Relaxed structures: CaCu5

The amount of Ta in CaCu5 was varied, by putting it in place of one Ca atom in cells of 36 and 24 atoms. In each cell the atoms and the lattice relaxed.

Ta substituting for Ca in CaCu5 (P6/mmm), 16.7% Ta, relaxed in r2SCAN (VASP):
{"group": "P6/mmm", "cell": {"a": 8.644, "c": 8.044}, "sites": [["Ca", "1b", 0, 0, 0.5], ["Ca", "2c", "1/3", "2/3", 0], ["Ca", "2d", "1/3", "2/3", 0.5], ["Cu", "6i", 0, 0.5, 0.2417], ["Cu", "6j", 0, 0.314, 0], ["Cu", "6k", 0, 0.3399, 0.5], ["Cu", "12o", 0.1628, 0.3256, 0.2522], ["Ta", "1a", 0, 0, 0]]}

Ta substituting for Ca in CaCu5 (P6/mmm), 16.7% Ta, relaxed in PBEsol (VASP):
{"group": "P6/mmm", "cell": {"a": 8.587, "c": 8.019}, "sites": [["Ca", "1b", 0, 0, 0.5], ["Ca", "2c", "1/3", "2/3", 0], ["Ca", "2d", "1/3", "2/3", 0.5], ["Cu", "6i", 0, 0.5, 0.2417], ["Cu", "6j", 0, 0.3147, 0], ["Cu", "6k", 0, 0.3398, 0.5], ["Cu", "12o", 0.163, 0.326, 0.2522], ["Ta", "1a", 0, 0, 0]]}

Ta substituting for Ca in CaCu5 (P6/mmm), 25% Ta, relaxed in r2SCAN (VASP):
{"group": "Fmmm", "cell": {"a": 8.058, "b": 9.922, "c": 17.169}, "sites": [["Ca", "4b", 0, 0, 0.5], ["Ca", "8c", 0, 0.25, 0.25], ["Cu", "8d", 0.25, 0, 0.25], ["Cu", "8e", 0.25, 0.25, 0], ["Cu", "8i", 0, 0, 0.1574], ["Cu", "8i", 0, 0, 0.3317], ["Cu", "16m", 0, 0.2342, 0.0797], ["Cu", "32p", 0.245, 0.1231, 0.3783], ["Ta", "4a", 0, 0, 0]]}

Ta substituting for Ca in CaCu5 (P6/mmm), 25% Ta, relaxed in PBEsol (VASP):
{"group": "Fmmm", "cell": {"a": 8.04, "b": 9.859, "c": 17.055}, "sites": [["Ca", "4b", 0, 0, 0.5], ["Ca", "8c", 0, 0.25, 0.25], ["Cu", "8d", 0.25, 0, 0.25], ["Cu", "8e", 0.25, 0.25, 0], ["Cu", "8i", 0, 0, 0.1581], ["Cu", "8i", 0, 0, 0.3319], ["Cu", "16m", 0, 0.2351, 0.0798], ["Cu", "32p", 0.2454, 0.1232, 0.3781], ["Ta", "4a", 0, 0, 0]]}
